Relaxed structures: WMoO6

In a sheet of WMoO6, every W atom was replaced by Te or Re. Each began in the structure of WMoO6, and the atoms and the in-plane lattice relaxed within its symmetry.

A sheet of WMoO6, relaxed in LDA (VASP):
8
Lattice="3.7029 0 0 0 3.7726 0 0 0 19.3204" pbc="T T F"
O 1.851 2.799 6.534
Mo 1.851 2.897 8.199
O 1.851 0.886 8.462
O 0 2.7 8.712
O 1.851 2.722 10.578
O 0 0.779 10.831
W 0 2.608 11.102
O 0 2.65 12.796

A sheet of TeMoO6, unstable to distortion according to a learned potential, relaxed in LDA (VASP):
8
Lattice="3.727 0 0 0 3.7673 0 0 0 19.2998" pbc="T T F"
O 1.864 2.737 6.558
Mo 1.864 2.888 8.226
O 1.864 0.873 8.411
O 0 2.697 8.803
O 1.864 2.686 10.453
O 0 0.791 10.64
Te 0 2.669 11.121
O 0 2.675 12.89

A sheet of ReMoO6, relaxed in LDA (VASP):
8
Lattice="3.7233 0 0 0 3.7362 0 0 0 19.2819" pbc="T T F"
O 1.862 2.7 6.505
Mo 1.862 2.7 8.167
O 1.862 0.832 8.451
O 0 2.7 8.802
O 1.862 2.7 10.584
O 0 0.832 10.849
Re 0 2.7 10.988
O 0 2.7 12.685

A sheet of ReMoO6, held on the lattice of WMoO6, relaxed in LDA (VASP):
8
Lattice="3.7027 0 0 0 3.7738 0 0 0 19.3204" pbc="T T F"
O 1.851 2.727 6.524
Mo 1.851 2.726 8.185
O 1.851 0.84 8.444
O 0 2.728 8.832
O 1.851 2.728 10.597
O 0 0.841 10.895
Re 0 2.728 11.02
O 0 2.728 12.717
